Crystal record: AgCu2In (Ama2)

This crystal was modelled from AgCu2Sn (Ama2; itself made from Cu3Sn by substitution) by replacing Sn by In.

r2SCAN: meta-GGA DFT (our DFT code), gave the structure
PBEsol: plane-wave DFT (our DFT code), relaxed for itself
PET-MAD-S 1.6: machine-learned potential, relaxed for itself

Computing times, on virtual CPUs of a shared AMD EPYC server
Method | k-points | One run
r2SCAN (our DFT code) | 9×8×8 | 2.7 min on 1 CPU
PBEsol (our DFT code) | 9×8×8 | 1.7 min on 1 CPU
SCAN (VASP) | 9×8×8 | not given
HSE06 (our DFT code) | 7×7×7 | 67 s on 8 CPUs
PET-MAD-S 1.6 | n/a | under 1 s on 1 CPU
One run is the wall time to compute the 8-atom cell from scratch, at fixed geometry with those k-points, plus any analysis of its bands, orbitals and charges, which differs between methods.

The resistivity is only the part that phonons cause in a perfect, ordered crystal, by the Boltzmann equation with harmonic phonons and no thermal expansion. In tests, half of 74 compounds measured 1.1 to 2 times r2SCAN's value, or 1.2 to 2.1 times PBEsol's, in part from their defects. A quarter measured more, carbides often several times as much, and a few about a third less than was computed. The mean over directions is the inverse of the mean conductivity, and is near a polycrystal's value.

The crystal is orthorhombic (Ama2). Its primitive cell in POSCAR format:
AgCu2In
1.0
4.4779 0 0
0 4.9323 2.7942
0 -4.9323 2.7942
Cu Ag In
4 2 2
Direct
0.25 0.1638 0.3121
0.75 0.3121 0.1638
0.75 0.8542 0.1696
0.25 0.1696 0.8542
0.25 0.6734 0.8408
0.75 0.8408 0.6734
0.75 0.3227 0.6634
0.25 0.6634 0.3227

At 0 K, r2SCAN finds no imaginary vibration in a supercell of 96 atoms. In r2SCAN it is unstable against its elements.

Property | r2SCAN | PBEsol | PET-MAD-S 1.6
Formation energy (eV/atom) | 0.040 | 0.026 | 0.038
Volume per atom (Å³) | 15.43 | 15.10 | 15.38
Resistivity from phonons at 300 K (mean over directions), in μΩ cm | 6.85 | 6.38 | n/a
Bulk modulus (GPa) | n/a | 118 | 100

It has no band gap in r2SCAN. It has none in HSE06 either.